Au2CoSn (P4/mmm)

Au2CoSn was derived from Au2AgSn (P4/mmm) by replacing Ag by Co.

How was it computed?
The geometry is from PBEsol (our DFT code, 420 eV cutoff) under symmetry constraints. Values from r2SCAN (our DFT code) and TM (VASP) follow a separate relaxation.

Computing times, on virtual CPUs of a shared AMD EPYC server
Method | k-points | One run
PBEsol (our DFT code) | 10×10×6 | 38 s on 1 CPU
r2SCAN (our DFT code) | 10×10×6 | 48 s on 1 CPU
TM (VASP) | 10×10×6 | not given
PBEsol+DMFT (w2dynamics) | 16×16×10 | not given
One run is the wall time to compute the 4-atom cell from scratch, at fixed geometry with those k-points, plus any analysis of its bands, orbitals and charges, which differs between methods. DMFT's k-points and times are for primitive cells, which can have fewer atoms, and one run covers its bands and all the iterations of its loop.

A machine-learned potential finds that this structure, once disturbed, distorts and gains at least 64 meV per atom. PBEsol: This metal's shear constants change too much with the k-mesh or smearing to give. TM is Tao and Mo's meta-GGA, which comes from an expansion of the density matrix. The density of states is a broadened average over interpolated bands, and can be 20% or more from the value at the Fermi level itself. Bulk Au2CoSn was computed with parallel spins. At its relaxed geometry under PBEsol, the lower of two antiparallel starts ends within 15 meV per magnetic atom, so the true order is left open.

Where are the atoms?
Tetragonal, P4/mmm (No. 123), with a = 3.515 Å, c = 5.539 Å
Co 1c (1/2, 1/2, 0)
Sn 1d (1/2, 1/2, 1/2)
Au 2g (0, 0, 0.236)

What does the calculation predict?
Formation energy (eV/atom): PBEsol gives 0.194, r2SCAN gives 0.211, TM gives 0.133
Spin moment per atom (μB): PBEsol gives 0.38, r2SCAN gives 0.51, TM gives 0.47
Volume per atom (Å³): PBEsol gives 17.11, r2SCAN gives 17.90, TM gives 17.26
Bulk modulus (GPa): PBEsol gives 127
Density of states at E_F (states/eV per atom): PBEsol gives 1.26, r2SCAN gives 0.55, TM gives 0.60

It has no band gap in PBEsol, and the states at the Fermi level are mainly Co d. Local-orbital vdW-DF-cx in the program SIESTA has no result, as it relaxes the crystal to another structure. The hybrid HSE06 in our DFT code has no result, as it relaxes the crystal to another structure. Dynamical mean-field theory (PBEsol+DMFT in w2dynamics; U = 7.3 eV and J = 0.88 eV on Co d) describes the paramagnet at 600 K. Such results depend on U and J. The paramagnet is a bad metal, in which d electrons of Co scatter too strongly to form quasiparticles, so it has no mass enhancement. It has unscreened d moments of up to 1.6 μB.

What is known of its stability?
At 0 K, PBEsol finds no imaginary vibration at the zone centre, though r2SCAN finds it unstable against strain. In PBEsol it is unstable against its elements.